Relaxed structures: Co5Pd4Ni3

One point defect at a time was put into Co5Pd4Ni3: Co vacancy (next to 4 Co, 3 Ni and 4 Pd); Co vacancy (next to 6 Co, 1 Ni and 5 Pd). The perfect cell has 36 atoms. Its lattice was held, and the atoms relaxed.

A neutral Co vacancy (next to 4 Co, 3 Ni and 4 Pd) in Co5Pd4Ni3 (Cm), 36-atom cell, spin-polarized, relaxed in PBEsol:
35
Lattice="6.6324 -3.8967 -0.0296 -6.6324 -3.8967 0.0296 -2.1735 3.8967 -8.3519" pbc="T T T"
Co 0.004 -2.598 -8.346
Ni 2.072 1.299 -8.25
Ni 2.063 -1.31 -8.232
Ni -4.57 0.012 -8.203
Pd 3.733 -1.299 -6.362
Ni -0.617 1.299 -6.356
Ni -0.597 -3.905 -6.334
Pd -2.868 -2.598 -6.338
Ni -0.597 -1.29 -6.334
Pd -2.899 0 -6.333
Ni 1.475 0.002 -6.278
Ni 1.441 -2.598 -6.183
Ni -5.158 -1.301 -6.248
Co -6.48 -1.367 -4.31
Co 0.152 0.068 -4.339
Co -4.387 -2.598 -4.175
Co 2.236 -1.226 -4.206
Co -4.397 -0.073 -4.176
Pd -2.05 -3.891 -4.142
Pd -2.05 -1.304 -4.142
Pd -2.141 1.299 -4.135
Pd 0.708 -3.884 -2.214
Pd 0.708 -1.312 -2.214
Co -3.739 -3.902 -2.051
Pd -5.891 -2.598 -2.109
Co 2.882 -2.598 -2.078
Co -3.739 -1.294 -2.051
Pd -1.593 -5.194 -1.871
Pd -1.61 -2.598 -1.858
Pd -1.593 -0.002 -1.871
Co 0.106 -5.18 0
Co -6.527 -3.912 0.029
Co 2.171 -3.897 -0.046
Co 0.097 -2.598 -0.015
Co 2.171 -1.298 -0.046

A neutral Co vacancy (next to 6 Co, 1 Ni and 5 Pd) in Co5Pd4Ni3 (Cm), 36-atom cell, spin-polarized, relaxed in PBEsol:
35
Lattice="6.6324 -3.8967 -0.0296 -6.6324 -3.8967 0.0296 -2.1735 3.8967 -8.3519" pbc="T T T"
Co 0.006 2.598 -8.353
Ni 2.053 -1.299 -8.253
Co 0.027 0.048 -8.327
Co -6.605 1.251 -8.297
Ni 2.099 1.313 -8.271
Ni -4.533 -0.014 -8.241
Pd -2.89 -2.596 -6.352
Pd 3.729 -1.299 -6.386
Pd -2.89 -0.002 -6.352
Ni -0.618 -3.899 -6.323
Ni 1.47 -2.603 -6.269
Ni -0.609 -1.299 -6.312
Ni 1.47 0.005 -6.269
Ni -0.618 1.301 -6.323
Ni -5.162 -1.299 -6.246
Co 2.18 -3.857 -4.273
Co 0.111 -2.609 -4.306
Co -6.489 -1.299 -4.262
Co 0.111 0.011 -4.306
Co -4.452 -2.638 -4.243
Co 2.165 -1.299 -4.228
Pd -2.149 -3.896 -4.142
Pd -2.183 -1.299 -4.134
Pd -2.149 1.299 -4.142
Pd 0.714 -1.299 -2.151
Pd 0.849 -3.907 -2.144
Pd -5.783 -2.588 -2.114
Co 2.924 -2.524 -2.061
Co -3.709 -3.97 -2.032
Pd -1.492 -5.196 -1.905
Pd -1.639 -2.584 -1.889
Pd -1.639 -0.014 -1.889
Co 0.163 -5.196 -0.006
Co -6.535 -3.882 0.014
Co 0.097 -2.613 -0.016
